Trigonal K4V5O12 from first principles

The starting structure is that of Na4Ti5O12 (P-3), with Ti replaced by V, and Na replaced by K.

Method
VASP relaxed the atoms and the lattice in PBE+U, with PBE PAW potentials (O, K_sv, V_pv), a 520 eV cutoff, Gaussian smearing of 0.05 eV, U = 3.25 eV on V d and 5×5×3 k-points along the computed cell's own vectors. r2SCAN was run once at that geometry, with no U, from the same starting spins. The spins are collinear and spin–orbit coupling is left out, so no moment has an orbital part. An atom's moment is the part within a sphere round it, so the atoms' moments needn't add up to the cell's. In a test, such moments on V to Ni lay typically 0.2 to 0.4 μB from measured ordered moments. In a test, a search of spin orders like the one below ended with antiparallel spins for three in four known antiferromagnets, and with parallel ones for seven in eight ferromagnets.

Computing times, on virtual CPUs of a shared Intel Xeon server
Method | k-points | Work | Runs | Total CPU time
PBE+U (VASP) | 5×5×3 | 1 cell of 21 atoms, relaxed | 6 | 4.4 h
r2SCAN (VASP) | 5×5×3 | 1 cell of 21 atoms, fixed geometry | 1 | 49 min
A total includes any relaxation, mostly from another method's geometry, and further runs for band edges, spin states, other properties or references, whose cells and meshes can differ.

The PBE+U formation energy is against the pure elements, each relaxed by the same method but with no U on V. It includes the fitted corrections of Wang et al. (2021) that the Materials Project uses: −0.687 eV for each O and −1.700 eV for each V. In a test on known compounds, such values lay typically 0.05 eV per atom from measured enthalpies, and over 0.18 in one case of ten. It doesn't show whether the crystal is stable against other compounds.

Structure
The crystal is trigonal, P-3m1 (No. 164), with a = 5.552 Å, c = 9.830 Å. These and the sites are of the conventional cell, and the computed one has 21 atoms.

Element | Site | Position | Spin moment in PBE+U (μB) | Spin moment in r2SCAN (μB)
O | 6i | 0.0188, 0.5094, 0.1211 | −0.06 | −0.06
O | 6i | 0.1720, 0.3441, 0.3733 | −0.07 | −0.05
K | 2d | 2/3, 1/3, 0.3693 | 0.00 | 0.00
K | 2c | 0, 0, 0.1636 | 0.00 | 0.00
V | 2d | 2/3, 1/3, 0.0097 | 1.17 | 1.16
V | 1b | 0, 0, 1/2 | 2.22 | 2.02
V | 2d | 1/3, 2/3, 0.2902 | 0.46 | 0.48

Results
Net spin moment of the 21-atom cell: PBE+U gives 5.00 μB, r2SCAN gives 5.00 μB
Formation energy: PBE+U gives −2.319 eV/atom
Volume: PBE+U gives 12.50 Å³ per atom

In PBE+U the state given has parallel spins, and a gap at the computed k-points. Its spins started with sizes of 3 μB on V. The crystal was first relaxed from a start with parallel spins, and two other patterns of signs were then tried at that geometry. The first state is the one given. The nearest other had antiparallel spins that don't cancel, with a net moment of 3.00 μB for this cell, and lay 21 meV per atom of V above it. An order that wasn't tried may lie lower. The relaxation kept the symmetry of the atoms and their starting spins. Any distortions of under 0.02 Å were then averaged out. The crystal started in the space group P-3 and ended in P-3m1.